Crystal record: Co4CdInGe4 (C2/m)

Co4CdInGe4 was built from Co2GaGe2 (P-3m1) by replacing Ga by Si, then replacing Si by Cd, then replacing 50% of the Cd by In in an ordered pattern.

The geometry is from r2SCAN (500 eV cutoff) under symmetry constraints. Values from the hybrid HSE06, PBEsol and the machine-learned potential PET-OMat-S follow a separate relaxation.

Computing times, on virtual CPUs of a shared AMD EPYC server
Method | k-points | One run
r2SCAN | 8×8×8 | 3.5 min on 2 CPUs
PBEsol | 8×8×8 | 2.3 min on 1 CPU
r2SCAN (second run) | 8×8×8 | 70 s on 2 CPUs
HISS | 8×8×8 | 66 s on 16 CPUs
HSE06 | 8×8×8 | 70 s on 16 CPUs
PET-OMat-S | n/a | under 1 s on 1 CPU
One run is the wall time to compute the 10-atom cell from scratch, at fixed geometry with those k-points, plus any analysis of its bands, orbitals and charges, which differs between methods.

A machine-learned potential finds that this structure, once disturbed, distorts and gains at least 52 meV per atom. The properties listed below are for a state with no moment on Co. HSE06 tends to make a metal's bands too wide and its moments too large, so a GGA is often nearer to measurement. The density of states is a broadened average over interpolated bands, and can be 20% or more from the value at the Fermi level itself.

The crystal is monoclinic, C2/m (No. 12), with a = 11.918 Å, b = 4.307 Å, c = 7.478 Å, β = 128.8°. Its sites are Co 4i (0.0762, 0, 0.406), 4i (0.4233, 0, 0.088); In 2a (0, 0, 0); Cd 2d (0, 1/2, 1/2); Ge 4i (0.3258, 0, 0.653), 4i (0.8251, 0, 0.164).

At 0 K, r2SCAN finds a vibration that is very soft or unstable, though PBEsol finds no imaginary vibration at the zone centre. In r2SCAN it is unstable against its elements.

Property | r2SCAN | HSE06 | PBEsol | PET-OMat-S
Formation energy (eV/atom) | 0.108 | 0.240 | −0.074 | −0.018
Volume per atom (Å³) | 14.96 | 14.82 | 14.79 | 15.50
Bulk modulus (GPa) | n/a | n/a | 134 | 115
Density of states within 0.4 eV of E_F (states/eV per atom) | 0.68 | 0.41 | 0.70 | n/a
Shear modulus (GPa) | n/a | n/a | 44 | 32
Debye temperature from elasticity (K) | n/a | n/a | 312 | 268

It has no band gap in r2SCAN, and the states at the Fermi level are mainly Co d. It has none in HISS or HSE06 either.